Relaxed structures: InGa6P7

In InGa6P7, one P atom in 21 (site 4 of 4) was replaced by Si or Ge. All runs used one cell of 42 atoms, in which the atoms and the lattice relaxed.

Si substituting for P (site 4 of 4) in InGa6P7 (P1), 1 in 21, relaxed in r2SCAN:
42
Lattice="-4.9438 -2.7496 -8.6268 6.1822 8.2876 -0.0138 6.1763 -8.2832 0.013" pbc="T T T"
In 1.227 -1.585 -8.614
P -0.721 -3.057 -7.975
P 5.478 -0.275 -7.958
P -0.706 2.479 -7.974
Ga 3.716 -4.336 -7.367
Ga -2.46 -1.571 -7.379
Ga 3.714 1.19 -7.384
P 1.862 -5.626 -6.67
P 1.881 -0.096 -6.68
P 1.886 5.413 -6.684
Ga -0.041 -4.33 -6.105
Ga 6.179 -1.568 -6.106
Ga -0.02 1.189 -6.112
P 4.316 2.567 -5.55
P 4.34 -2.938 -5.549
P -1.877 -0.176 -5.547
Ga 2.478 -7.069 -4.906
Ga 2.486 -1.57 -4.924
Ga 2.489 3.962 -4.915
Si 0.623 -2.901 -4.307
P 6.802 -0.14 -4.311
P 0.617 2.614 -4.321
Ga 4.919 -4.326 -3.717
Ga -1.267 -1.571 -3.727
Ga 4.936 1.208 -3.708
P 3.106 -5.726 -3.053
P 3.109 -0.176 -3.096
P 3.08 5.339 -3.08
Ga 1.255 -4.334 -2.527
Ga 7.419 -1.568 -2.516
Ga 1.25 1.183 -2.534
P 5.534 -2.873 -1.952
P -0.635 -0.12 -1.955
P 5.56 2.641 -1.937
Ga 3.682 -1.579 -1.273
Ga 3.704 3.939 -1.264
Ga 9.888 1.177 -1.246
P 8.128 -0.29 -0.655
P 1.949 2.466 -0.672
P 1.956 -3.06 -0.649
In 6.18 -4.345 -0.002
In 6.186 6.697 -0.018

Si substituting for P (site 4 of 4) in InGa6P7 (P1), 1 in 21, relaxed in PBEsol:
42
Lattice="-4.9351 -2.7409 -8.6078 6.1655 8.2567 -0.0089 6.1607 -8.2531 0.0144" pbc="T T T"
In 1.219 -1.58 -8.591
P -0.723 -3.049 -7.958
P -0.707 2.468 -7.952
P 5.46 -0.276 -7.934
Ga -2.454 -1.565 -7.364
Ga 3.702 1.185 -7.36
Ga 3.702 -4.322 -7.349
P 1.85 -5.608 -6.657
P 1.87 -0.102 -6.662
P 1.88 5.39 -6.667
Ga -0.042 -4.31 -6.089
Ga 6.162 -1.565 -6.086
Ga -0.024 1.182 -6.095
P 4.325 -2.931 -5.535
P -1.876 -0.177 -5.533
P 4.302 2.554 -5.534
Ga 2.469 -7.042 -4.896
Ga 2.483 -1.564 -4.91
Ga 2.482 3.944 -4.9
Si 0.616 -2.889 -4.297
P 6.782 -0.14 -4.297
P 0.613 2.604 -4.311
Ga 4.903 -4.313 -3.705
Ga -1.27 -1.565 -3.716
Ga 4.923 1.206 -3.693
P 3.099 -0.176 -3.089
P 3.07 5.319 -3.069
P 3.096 -5.708 -3.044
Ga 1.256 -4.315 -2.518
Ga 7.395 -1.564 -2.506
Ga 1.244 1.177 -2.529
P 5.515 -2.865 -1.944
P -0.634 -0.122 -1.948
P 5.546 2.632 -1.928
Ga 3.669 -1.57 -1.268
Ga 3.693 3.925 -1.258
Ga 9.862 1.172 -1.234
P 8.105 -0.289 -0.65
P 1.943 2.456 -0.671
P 1.949 -3.052 -0.645
In 6.166 -4.33 0
In 6.17 6.671 -0.013

Ge substituting for P (site 4 of 4) in InGa6P7 (P1), 1 in 21, relaxed in r2SCAN:
42
Lattice="-4.951 -2.7537 -8.6332 6.189 8.2941 -0.0107 6.1811 -8.2882 0.013" pbc="T T T"
In 1.226 -1.592 -8.616
P -0.728 -3.061 -7.985
P 5.481 -0.276 -7.96
P -0.71 2.479 -7.977
Ga 3.717 -4.338 -7.372
Ga -2.465 -1.574 -7.386
Ga 3.716 1.189 -7.385
P 1.861 -5.632 -6.677
P 1.879 -0.096 -6.688
P 1.888 5.415 -6.688
Ga -0.054 -4.349 -6.128
Ga 6.188 -1.569 -6.108
Ga -0.022 1.19 -6.114
P 4.349 -2.942 -5.555
P -1.884 -0.173 -5.555
P 4.314 2.563 -5.551
Ga 2.475 -7.072 -4.91
Ga 2.512 -1.555 -4.932
Ga 2.489 3.964 -4.917
Ge 0.624 -2.9 -4.309
P 6.808 -0.141 -4.311
P 0.616 2.615 -4.324
Ga 4.923 -4.329 -3.718
Ga -1.296 -1.557 -3.725
Ga 4.945 1.212 -3.705
P 3.114 -5.736 -3.055
P 3.115 -0.171 -3.096
P 3.076 5.34 -3.078
Ga 1.265 -4.355 -2.506
Ga 7.421 -1.569 -2.514
Ga 1.251 1.184 -2.536
P 5.536 -2.875 -1.952
P -0.634 -0.12 -1.954
P 5.564 2.641 -1.932
Ga 3.684 -1.579 -1.276
Ga 3.707 3.942 -1.261
Ga 9.9 1.178 -1.24
P 8.136 -0.289 -0.655
P 1.951 2.467 -0.673
P 1.959 -3.061 -0.646
In 6.186 -4.349 -0.002
In 6.192 6.701 -0.015

Ge substituting for P (site 4 of 4) in InGa6P7 (P1), 1 in 21, relaxed in PBEsol:
42
Lattice="-4.9411 -2.7443 -8.6146 6.1719 8.2635 -0.0072 6.1657 -8.2588 0.0144" pbc="T T T"
In 1.218 -1.587 -8.595
P -0.729 -3.052 -7.971
P -0.71 2.469 -7.957
P 5.465 -0.276 -7.936
Ga 3.703 -4.324 -7.355
Ga -2.459 -1.568 -7.372
Ga 3.705 1.185 -7.362
P 1.851 -5.613 -6.665
P 1.869 -0.101 -6.672
P 1.883 5.392 -6.672
Ga -0.054 -4.329 -6.114
Ga 6.172 -1.566 -6.09
Ga -0.025 1.183 -6.098
P 4.336 -2.935 -5.541
P -1.883 -0.173 -5.542
P 4.301 2.552 -5.534
Ga 2.466 -7.046 -4.9
Ga 2.511 -1.549 -4.92
Ga 2.483 3.947 -4.904
Ge 0.618 -2.889 -4.299
P 6.788 -0.141 -4.298
P 0.613 2.606 -4.314
Ga 4.908 -4.316 -3.707
Ga -1.298 -1.55 -3.713
Ga 4.932 1.209 -3.692
P 3.105 -0.171 -3.091
P 3.065 5.32 -3.068
P 3.104 -5.718 -3.046
Ga 1.266 -4.335 -2.497
Ga 7.398 -1.565 -2.505
Ga 1.245 1.179 -2.532
P 5.517 -2.867 -1.944
P -0.634 -0.122 -1.947
P 5.55 2.633 -1.924
Ga 3.671 -1.571 -1.273
Ga 3.697 3.928 -1.256
Ga 9.874 1.173 -1.229
P 8.113 -0.289 -0.651
P 1.944 2.457 -0.673
P 1.953 -3.052 -0.641
In 6.171 -4.334 -0.001
In 6.176 6.674 -0.01
